Orthorhombic IrRh2NiAl4 from first principles

This crystal was modelled from IrPt2NiAl4 (Pmm2; itself made from NiAl by substitution) by replacing Pt by Rh.

How was it computed?
The geometry is from PBEsol (VASP, 500 eV cutoff) under symmetry constraints.

Computing times, on virtual CPUs of a shared server
Method | k-points | One run
PBEsol (VASP) | 13×9×5 | 2.1 min on 2 CPUs
r2SCAN (VASP) | 13×9×5 | 3.1 min on 6 CPUs
One run is the wall time to compute the 8-atom cell from scratch, at fixed geometry with those k-points, plus any analysis of its bands, orbitals and charges, which differs between methods.

The density of states is a broadened average over interpolated bands, and can be 20% or more from the value at the Fermi level itself. The properties listed below are for a state with no moment on Ni.

What does the calculation predict?
Property | PBEsol
Formation energy (eV/atom) | −0.931
Volume per atom (Å³) | 12.93
Density of states at E_F (states/eV per atom) | 0.42

It has no band gap in PBEsol. The machine-learned potential MACE-MPA-0 has no result, as it relaxes the parent to another structure.

Where are the atoms?
The crystal is orthorhombic (Pmm2). Its primitive cell in JSON:
{"lattice_angstrom": [[2.9395, 0.0, 0.0], [0.0, 4.1965, 0.0], [0.0, 0.0, 8.3859]], "species": ["Al", "Al", "Al", "Al", "Ni", "Ir", "Rh", "Rh"], "fractional": [[0.5, 0.5, 0.001], [0.5, 0.0, 0.7441], [0.5, 0.5, 0.4979], [0.5, 0.0, 0.257], [0.0, 0.0, 0.5007], [0.0, 0.5, 0.7469], [0.0, 0.0, 0.001], [0.0, 0.5, 0.2513]]}